Cr4Cu2CN (Pmm2)

Cr4Cu2CN was modelled from Cr2AuN (P21/m) by replacing Au by Cu, then replacing 50% of the N by C in an ordered pattern.

How was it computed?
Structure relaxed by PBEsol in our DFT code. Relaxed separately: the machine-learned potential PET-OMat-S.

Computing times, on virtual CPUs of a shared AMD EPYC server
Method | k-points | One run
PBEsol (our DFT code) | 14×10×5 | 2 min on 2 CPUs
PET-OMat-S | n/a | under 1 s on 1 CPU
PBEsol+DMFT (w2dynamics) | 14×10×4 | not given
One run is the wall time to compute the 8-atom cell from scratch, at fixed geometry with those k-points, plus any analysis of its bands, orbitals and charges, which differs between methods. DMFT's k-points and times are for primitive cells, which can have fewer atoms, and one run covers its bands and all the iterations of its loop.

The formation energy's elemental references include diamond-cubic C. The density of states is a broadened average over interpolated bands, and can be 20% or more from the value at the Fermi level itself. The spins were started parallel, and another order may lie lower. A review of the runs doubts the density of states, as the average over energy may be far from the value at the Fermi level itself, and can even change the other way.

What does the calculation predict?
Formation energy (eV/atom): PBEsol gives −0.077, PET-OMat-S gives −0.032
Spin moment per atom (μB): PBEsol gives 0.01
Volume per atom (Å³): PBEsol gives 10.14, PET-OMat-S gives 10.80
Bulk modulus (GPa): PET-OMat-S gives 131
Density of states within 0.4 eV of E_F (states/eV per atom): PBEsol gives 0.81

It has no band gap in PBEsol, and the states at the Fermi level are mainly Cr d. r2SCAN-L in the program VASP has no result, as it failed a test of convergence. r2SCAN in the program GPAW has no result, as it didn't converge within the allowed steps. Dynamical mean-field theory (PBEsol+DMFT in w2dynamics; U = 5.7 eV and J = 0.7 eV on Cr d; U = 9.4 eV and J = 0.98 eV on Cu d; a static U of 6 eV on N p) describes the paramagnet at 600 K. Such results depend on U and J, and some true Mott insulators stay metals. The paramagnet is a Fermi liquid. It has a mass enhancement of 1.6 and unscreened d moments of up to 0.9 μB.

What is known of its stability?
At 0 K, PBEsol finds almost no stiffness against one strain.

Where are the atoms?
The crystal is orthorhombic, Pmm2 (No. 25), with a = 2.711 Å, b = 3.867 Å, c = 7.740 Å. Its sites are C 1c (1/2, 0, 0.905); N 1b (0, 1/2, 0.096); Cr 1a (0, 0, 0.090), 1d (1/2, 1/2, 0.912), 1a (0, 0, 0.738), 1d (1/2, 1/2, 0.260); Cu 1a (0, 0, 0.422), 1d (1/2, 1/2, 0.578).